Relaxed structures: IrPtGe2

Films of IrPtGe2 with (010) faces were cut to different thicknesses. Each has the bulk's composition, and bare surfaces. Indices refer to the conventional cell of the ordered crystal (Pmc21). The in-plane lattice was held at the bulk's, and all atoms relaxed.

IrPtGe2 (Pmc21), relaxed in PBE (Quantum ESPRESSO):
{"group": "Pmc2_1", "cell": {"a": 3.723, "b": 6.273, "c": 5.597}, "sites": [["Ge", "2a", 0, 0.3463, 0.1915], ["Ge", "2b", 0.5, 0.172, 0.8145], ["Ir", "2b", 0.5, 0.4531, 0.5005], ["Pt", "2a", 0, 0.0546, 0.4935]]}

The (010) surface of IrPtGe2 (Pmc21), 6.3 Å film, relaxed in PBE (Quantum ESPRESSO):
8
Lattice="5.5976 0 0 0 3.7231 0 0 0 18.5874" pbc="T T F"
Pt 2.986 0 6.927
Ge 4.512 1.862 7.173
Ge 0.98 0 8.302
Ir 2.718 1.862 9.076
Ir 5.517 1.862 9.511
Ge 3.778 0 10.285
Ge 1.713 1.862 11.415
Pt 0.187 0 11.661

The (010) surface of IrPtGe2 (Pmc21), 12.5 Å film, relaxed in PBE (Quantum ESPRESSO):
16
Lattice="5.5976 0 0 0 3.7231 0 0 0 24.8568" pbc="T T F"
Pt 3.025 0 6.893
Ge 4.565 1.862 7.154
Ge 1.044 0 8.333
Ir 2.775 1.862 9.034
Ir 5.54 1.862 9.545
Ge 3.823 0 10.276
Ge 1.7 1.862 11.337
Pt 5.517 0 12.08
Pt 2.718 0 12.776
Ge 4.499 1.862 13.52
Ge 1.024 0 14.581
Ir 2.741 1.862 15.312
Ir 5.573 1.862 15.823
Ge 3.842 0 16.524
Ge 1.766 1.862 17.703
Pt 0.226 0 17.964

The (010) surface of IrPtGe2 (Pmc21), 18.8 Å film, relaxed in PBE (Quantum ESPRESSO):
24
Lattice="5.5976 0 0 0 3.7231 0 0 0 31.1261" pbc="T T F"
Pt 3.038 0 6.891
Ge 4.577 1.862 7.149
Ge 1.06 0 8.333
Ir 2.791 1.862 9.033
Ir 5.556 1.862 9.539
Ge 3.832 0 10.28
Ge 1.715 1.862 11.335
Pt 5.534 0 12.077
Pt 2.729 0 12.768
Ge 4.533 1.862 13.508
Ge 1.046 0 14.607
Ir 2.773 1.862 15.266
Ir 5.571 1.862 15.86
Ge 3.845 0 16.52
Ge 1.734 1.862 17.618
Pt 5.528 0 18.358
Pt 2.735 0 19.049
Ge 4.513 1.862 19.791
Ge 1.033 0 20.846
Ir 2.757 1.862 21.587
Ir 5.59 1.862 22.093
Ge 3.858 0 22.793
Ge 1.778 1.862 23.977
Pt 0.239 0 24.236
